Crystal record: Sn6N (P-31c)

This crystal was derived from Ge6O (P-31c; itself made from Ti6O by substitution) by replacing Ge by Sn, then replacing O by N.

Method
We optimised the atoms and lattice with plane-wave rev-vdW-DF2 in VASP, keeping the symmetry.

Computing times, on virtual CPUs of a shared server
Method | k-points | One run
rev-vdW-DF2 (VASP) | 6×6×3 | 2.8 min on 8 CPUs
One run is the wall time to compute the 14-atom cell from scratch, at fixed geometry with those k-points, plus any analysis of its bands, orbitals and charges, which differs between methods.

A machine-learned potential finds that this structure, once disturbed, distorts and gains at least 69 meV per atom. The density of states is a broadened average over interpolated bands, and can be 20% or more from the value at the Fermi level itself. In a related crystal, the density of states within 0.4 eV of E_F still moved on a denser k-mesh.

Structure
{"space_group": "P-31c (No. 163)", "abc_angstrom": [5.914, 5.914, 10.986], "angles": [90, 90, 120], "sites": [["N", "2d", 0.6667, 0.3333, 0.25], ["Sn", "12i", 0.0129, 0.337, 0.3757]]}

Properties
Formation energy (eV/atom): rev-vdW-DF2 gives 0.210
Volume per atom (Å³): rev-vdW-DF2 gives 23.77
Density of states within 0.4 eV of E_F (states/eV per atom): rev-vdW-DF2 gives 0.55

It has no band gap in rev-vdW-DF2. The tight-binding model GFN1-xTB disagrees on the volume per atom, giving 17.63 Å³.

Stability
In rev-vdW-DF2 it is unstable against its elements.